Crystal record: Ti2Au2C (R-3m)

The starting structure is a calculated one from the Alexandria database (agm005810382).

Our DFT code relaxed the cell in r2SCAN, with our DFT code's soft PAW datasets, plane waves to 500 eV, Gaussian smearing of 0.1 eV. That geometry also served for the hybrid HSE06 (our DFT code). A copy was also relaxed with PBEsol (our DFT code) and the machine-learned potential PET-OMAD-S.

Computing times, on virtual CPUs of a shared AMD EPYC server
Method | k-points | One run
r2SCAN (our DFT code) | 14×14×14 | 2.3 min on 1 CPU
r2SCAN (VASP) | 14×14×14 | not given
PBEsol (our DFT code) | 14×14×14 | 67 s on 1 CPU
r2SCAN+SOC (our DFT code) | 14×14×14 | 2 min on 2 CPUs
HSE06 (our DFT code) | 13×13×13 | 41 s on 16 CPUs
HISS (our DFT code) | 13×13×13 | 40 s on 16 CPUs
PET-OMAD-S | n/a | under 1 s on 1 CPU
One run is the wall time to compute the 5-atom cell from scratch, at fixed geometry with those k-points, plus any analysis of its bands, orbitals and charges, which differs between methods.

The formation energy's elemental references include diamond-cubic C. HSE06 tends to make a metal's bands too wide and its moments too large, so a GGA is often nearer to measurement. The density of states is a broadened average over interpolated bands, and can be 20% or more from the value at the Fermi level itself.

data_Ti2Au2C
_symmetry_space_group_name_H-M 'R-3m'
_symmetry_Int_Tables_number 166
_cell_length_a 3.076
_cell_length_b 3.076
_cell_length_c 26.893
_cell_angle_alpha 90
_cell_angle_beta 90
_cell_angle_gamma 120
loop_
_atom_site_label
_atom_site_fract_x
_atom_site_fract_y
_atom_site_fract_z
C1 0 0 0
Ti1 0 0 0.3756
Au1 0 0 0.1228

Property | Method and value
Formation energy (eV/atom) | r2SCAN gives −0.651, PBEsol gives −0.611, PET-OMAD-S gives −0.628
Volume per atom (Å³) | r2SCAN gives 14.69, PBEsol gives 14.28, PET-OMAD-S gives 14.26
Bulk modulus (GPa) | PBEsol gives 169, PET-OMAD-S gives 153
Density of states at E_F (states/eV per atom) | r2SCAN gives 0.42, HSE06 gives 0.30, PBEsol gives 0.47
Shear modulus (GPa) | PBEsol gives 67, PET-OMAD-S gives 57
Debye temperature from elasticity (K) | PBEsol gives 329, PET-OMAD-S gives 304
Highest phonon at Γ (cm⁻¹) | PBEsol gives 677, PET-OMAD-S gives 661

It has no band gap in r2SCAN, and the states at the Fermi level are mainly Ti d. It has none in HSE06 or HISS either.

At 0 K, PBEsol finds no imaginary vibration at the zone centre.